Relaxed structures: Cs2ScAlTe4

Biaxial strain was applied to Cs2ScAlTe4 in the (001) plane. Positive strain is tensile. Indices refer to the conventional cell of the ordered crystal (C2). The atoms and the rest of the lattice relaxed, so that the only stress is the imposed one.

Cs2ScAlTe4 (C2), relaxed in LDA (GPAW):
{"group": "C2", "cell": {"a": 7.999, "b": 12.987, "c": 6.439, "beta": 113.66}, "sites": [["Al", "2a", 0, 0.4961, 0], ["Cs", "2a", 0, 0.8624, 0], ["Cs", "2b", 0, 0.1388, 0.5], ["Sc", "2b", 0, 0.5031, 0.5], ["Te", "4c", 0.2046, 0.6156, 0.8712], ["Te", "4c", 0.2067, 0.3842, 0.3452]]}

Cs2ScAlTe4 (C2), relaxed in SOGGA11 (VASP) (doubtful: it relaxed to a cell whose proportions differ from the given one's by over 8%):
{"group": "C2", "cell": {"a": 9.401, "b": 15.345, "c": 6.901, "beta": 112.26}, "sites": [["Al", "2b", 0, 0.4976, 0.5], ["Cs", "2a", 0, 0.1473, 0], ["Cs", "2b", 0, 0.8549, 0.5], ["Sc", "2a", 0, 0.5028, 0], ["Te", "4c", 0.1732, 0.4024, 0.8262], ["Te", "4c", 0.1757, 0.5963, 0.3649]]}

Cs2ScAlTe4 (C2), +1% biaxial strain in the (001) plane, relaxed in r2SCAN (our DFT code):
{"group": "C2", "cell": {"a": 8.539, "b": 13.756, "c": 6.613, "beta": 113.38}, "sites": [["Al", "2a", 0, 0.4971, 0], ["Cs", "2a", 0, 0.8608, 0], ["Cs", "2b", 0, 0.1399, 0.5], ["Sc", "2b", 0, 0.503, 0.5], ["Te", "4c", 0.1947, 0.3908, 0.3387], ["Te", "4c", 0.1948, 0.6088, 0.8711]]}

Cs2ScAlTe4 (C2), +1% biaxial strain in the (001) plane, relaxed in PBEsol (our DFT code):
{"group": "C2", "cell": {"a": 8.315, "b": 13.397, "c": 6.509, "beta": 113.33}, "sites": [["Al", "2a", 0, 0.4969, 0], ["Cs", "2a", 0, 0.8624, 0], ["Cs", "2b", 0, 0.1384, 0.5], ["Sc", "2b", 0, 0.5027, 0.5], ["Te", "4c", 0.1994, 0.6124, 0.8706], ["Te", "4c", 0.2007, 0.3874, 0.3414]]}

Cs2ScAlTe4 (C2), +1% biaxial strain in the (001) plane, relaxed in LDA (GPAW):
{"group": "C2", "cell": {"a": 8.08, "b": 13.114, "c": 6.417, "beta": 113.69}, "sites": [["Al", "2a", 0, 0.4965, 0], ["Cs", "2a", 0, 0.8622, 0], ["Cs", "2b", 0, 0.1389, 0.5], ["Sc", "2b", 0, 0.5026, 0.5], ["Te", "4c", 0.2031, 0.6147, 0.871], ["Te", "4c", 0.2055, 0.3852, 0.345]]}

Cs2ScAlTe4 (C2), +2% biaxial strain in the (001) plane, relaxed in r2SCAN (our DFT code):
{"group": "C2", "cell": {"a": 8.624, "b": 13.892, "c": 6.602, "beta": 113.56}, "sites": [["Al", "2b", 0, 0.4974, 0.5], ["Cs", "2a", 0, 0.14, 0], ["Cs", "2b", 0, 0.8606, 0.5], ["Sc", "2a", 0, 0.5026, 0], ["Te", "4c", 0.1934, 0.6079, 0.3716], ["Te", "4c", 0.1937, 0.3917, 0.8392]]}

Cs2ScAlTe4 (C2), +2% biaxial strain in the (001) plane, relaxed in PBEsol (our DFT code):
{"group": "C2", "cell": {"a": 8.397, "b": 13.53, "c": 6.495, "beta": 113.45}, "sites": [["Al", "2a", 0, 0.4972, 0], ["Cs", "2a", 0, 0.8623, 0], ["Cs", "2b", 0, 0.1385, 0.5], ["Sc", "2b", 0, 0.5022, 0.5], ["Te", "4c", 0.1979, 0.6115, 0.8707], ["Te", "4c", 0.1995, 0.3884, 0.3416]]}

Cs2ScAlTe4 (C2), +2% biaxial strain in the (001) plane, relaxed in LDA (GPAW):
{"group": "C2", "cell": {"a": 8.16, "b": 13.243, "c": 6.399, "beta": 113.73}, "sites": [["Al", "2b", 0, 0.4969, 0.5], ["Cs", "2a", 0, 0.1391, 0], ["Cs", "2b", 0, 0.862, 0.5], ["Sc", "2a", 0, 0.502, 0], ["Te", "4c", 0.2015, 0.6139, 0.3708], ["Te", "4c", 0.2044, 0.3861, 0.8449]]}

Cs2ScAlTe4 (C2), +3% biaxial strain in the (001) plane, relaxed in r2SCAN (our DFT code):
{"group": "C2", "cell": {"a": 8.708, "b": 14.028, "c": 6.593, "beta": 113.77}, "sites": [["Al", "2b", 0, 0.4977, 0.5], ["Cs", "2a", 0, 0.1402, 0], ["Cs", "2b", 0, 0.8604, 0.5], ["Sc", "2a", 0, 0.5022, 0], ["Te", "4c", 0.1919, 0.607, 0.3722], ["Te", "4c", 0.1926, 0.3927, 0.8399]]}

Cs2ScAlTe4 (C2), +3% biaxial strain in the (001) plane, relaxed in PBEsol (our DFT code):
{"group": "C2", "cell": {"a": 8.48, "b": 13.662, "c": 6.484, "beta": 113.62}, "sites": [["Al", "2b", 0, 0.4976, 0.5], ["Cs", "2a", 0, 0.1385, 0], ["Cs", "2b", 0, 0.8622, 0.5], ["Sc", "2a", 0, 0.5018, 0], ["Te", "4c", 0.1963, 0.6106, 0.3711], ["Te", "4c", 0.1984, 0.3894, 0.842]]}

Cs2ScAlTe4 (C2), +3% biaxial strain in the (001) plane, relaxed in LDA (GPAW):
{"group": "C2", "cell": {"a": 8.239, "b": 13.373, "c": 6.383, "beta": 113.81}, "sites": [["Al", "2b", 0, 0.4973, 0.5], ["Cs", "2a", 0, 0.1392, 0], ["Cs", "2b", 0, 0.8618, 0.5], ["Sc", "2a", 0, 0.5015, 0], ["Te", "4c", 0.1999, 0.613, 0.3708], ["Te", "4c", 0.2032, 0.3871, 0.8449]]}

Cs2ScAlTe4 (C2), +3% biaxial strain in the (001) plane, relaxed in SOGGA11 (VASP) (doubtful: it relaxed to a cell whose proportions differ from the given one's by over 8%):
{"group": "C2", "cell": {"a": 9.679, "b": 15.804, "c": 6.866, "beta": 113.48}, "sites": [["Al", "2b", 0, 0.4982, 0.5], ["Cs", "2a", 0, 0.1485, 0], ["Cs", "2b", 0, 0.8547, 0.5], ["Sc", "2a", 0, 0.5014, 0], ["Te", "4c", 0.1707, 0.4043, 0.8303], ["Te", "4c", 0.1719, 0.5943, 0.3686]]}

Cs2ScAlTe4 (C2), +3% biaxial strain in the (001) plane, other dimensions held, relaxed in r2SCAN (our DFT code):
{"group": "C2", "cell": {"a": 8.708, "b": 14.028, "c": 6.659, "beta": 113.84}, "sites": [["Al", "2b", 0, 0.4976, 0.5], ["Cs", "2a", 0, 0.1397, 0], ["Cs", "2b", 0, 0.8606, 0.5], ["Sc", "2a", 0, 0.5026, 0], ["Te", "4c", 0.1916, 0.6065, 0.372], ["Te", "4c", 0.1918, 0.3933, 0.8393]]}

Cs2ScAlTe4 (C2), +3% biaxial strain in the (001) plane, other dimensions held, relaxed in PBEsol (our DFT code):
{"group": "C2", "cell": {"a": 8.48, "b": 13.662, "c": 6.556, "beta": 113.86}, "sites": [["Al", "2a", 0, 0.4975, 0], ["Cs", "2a", 0, 0.8621, 0], ["Cs", "2b", 0, 0.1384, 0.5], ["Sc", "2b", 0, 0.5022, 0.5], ["Te", "4c", 0.1963, 0.6099, 0.8716], ["Te", "4c", 0.1978, 0.39, 0.342]]}

Cs2ScAlTe4 (C2), +3% biaxial strain in the (001) plane, other dimensions held, relaxed in LDA (GPAW):
{"group": "C2", "cell": {"a": 8.24, "b": 13.373, "c": 6.47, "beta": 114.25}, "sites": [["Al", "2a", 0, 0.4972, 0], ["Cs", "2a", 0, 0.8616, 0], ["Cs", "2b", 0, 0.1392, 0.5], ["Sc", "2b", 0, 0.5019, 0.5], ["Te", "4c", 0.1999, 0.6123, 0.8717], ["Te", "4c", 0.2027, 0.3878, 0.3454]]}
